Crystal record: Tl2HfBr2I4 (C2/m)

The starting structure is a calculated one from the Alexandria database (agm004565366).

Our DFT code relaxed the cell in r2SCAN, with our DFT code's soft PAW datasets, plane waves to 500 eV, Gaussian smearing of 0.02 eV. That geometry also served for G0W0@r2SCAN (VASP). A copy was also relaxed with PBEsol (our DFT code).

Computing times, on virtual CPUs of a shared AMD EPYC server
Method | k-points | One run
r2SCAN (our DFT code) | 4×4×4 | 1.8 min on 1 CPU
PBEsol (our DFT code) | 4×4×4 | 51 s on 1 CPU
GLLB-SC (GPAW) | 4×4×4 | not given
TASK (GPAW) | 4×4×4 | not given
PBEsol0 (VASP) | 3×3×3 | not given
HSE06 (VASP) | 3×3×3 | not given
G0W0@r2SCAN (VASP) | 2×2×2 | not given
evGW0@PBEsol (VASP) | 2×2×2 | not given
One run is the wall time to compute the 9-atom cell from scratch, at fixed geometry with those k-points, plus any analysis of its bands, orbitals and charges, which differs between methods.

The G0W0@r2SCAN gap is rough, as its basis and k-mesh aren't fully converged. Spin-orbit coupling is left out of the properties listed below, though the crystal holds I and Tl. The formation energy's elemental references include the Br2 molecule and the I2 molecule.

The crystal is monoclinic (C2/m). Its primitive cell in POSCAR format:
Tl2HfBr2I4
1.0
3.5694 -6.9293 0.0083
7.7946 -0.0062 0.0083
-4.2244 2.5782 6.4202
Br I Hf Tl
2 4 1 2
Direct
0.2385 0.2385 0.3117
0.7615 0.7615 0.6883
0.291 0.7945 0.7984
0.709 0.2055 0.2016
0.2055 0.709 0.2016
0.7945 0.291 0.7984
0 0 0
0.2447 0.2447 0.7454
0.7553 0.7553 0.2546

At 0 K, r2SCAN finds a vibration that is very soft or unstable.

Method | Band gap (eV) | Formation energy (eV/atom) | Volume per atom (Å³) | Harmonic-mean electron mass (m_e)
r2SCAN | 2.45 | −1.234 | 38.55 | 1.126
G0W0@r2SCAN | 3.79 | n/a | n/a | n/a
PBEsol | 1.99 | −1.085 | 35.96 | 0.950

In r2SCAN the valence edge is mainly I p; the conduction edge is mainly Hf d. The self-consistent evGW0@PBEsol in the program VASP gives a band gap of 3.67 eV. Local-orbital LDA in the program SIESTA disagrees on the volume per atom, giving 32.36 Å³. The machine-learned potential MACE-MPA-0 has no result, as it relaxes the parent to another structure.